Relaxed structures: NbRu3O8

Hydrostatic pressure was applied to NbRu3O8. The atoms and the lattice relaxed at each pressure.

NbRu3O8 (Cmmm), relaxed in PBE (GPAW):
{"group": "Cmmm", "cell": {"a": 6.675, "b": 6.779, "c": 5.803}, "sites": [["Nb", "2a", 0, 0, 0], ["O", "4g", 0.191, 0.5, 0], ["O", "4h", 0.217, 0.5, 0.5], ["O", "8n", 0, 0.205, 0.2448], ["Ru", "2d", 0, 0, 0.5], ["Ru", "4l", 0, 0.5, 0.27]]}

NbRu3O8 (Cmmm), at 2 GPa, relaxed in PBE (GPAW):
{"group": "Cmmm", "cell": {"a": 6.66, "b": 6.762, "c": 5.783}, "sites": [["Nb", "2a", 0, 0, 0], ["O", "4g", 0.1913, 0.5, 0], ["O", "4h", 0.2172, 0.5, 0.5], ["O", "8n", 0, 0.2054, 0.2449], ["Ru", "2d", 0, 0, 0.5], ["Ru", "4l", 0, 0.5, 0.2702]]}

NbRu3O8 (Cmmm), at 4 GPa, relaxed in PBE (GPAW):
{"group": "Cmmm", "cell": {"a": 6.645, "b": 6.746, "c": 5.765}, "sites": [["Nb", "2a", 0, 0, 0], ["O", "4g", 0.1915, 0.5, 0], ["O", "4h", 0.2174, 0.5, 0.5], ["O", "8n", 0, 0.2057, 0.2451], ["Ru", "2d", 0, 0, 0.5], ["Ru", "4l", 0, 0.5, 0.2704]]}

NbRu3O8 (Cmmm), at 6 GPa, relaxed in PBE (GPAW):
{"group": "Cmmm", "cell": {"a": 6.63, "b": 6.73, "c": 5.748}, "sites": [["Nb", "2a", 0, 0, 0], ["O", "4g", 0.1917, 0.5, 0], ["O", "4h", 0.2175, 0.5, 0.5], ["O", "8n", 0, 0.206, 0.2452], ["Ru", "2d", 0, 0, 0.5], ["Ru", "4l", 0, 0.5, 0.2705]]}
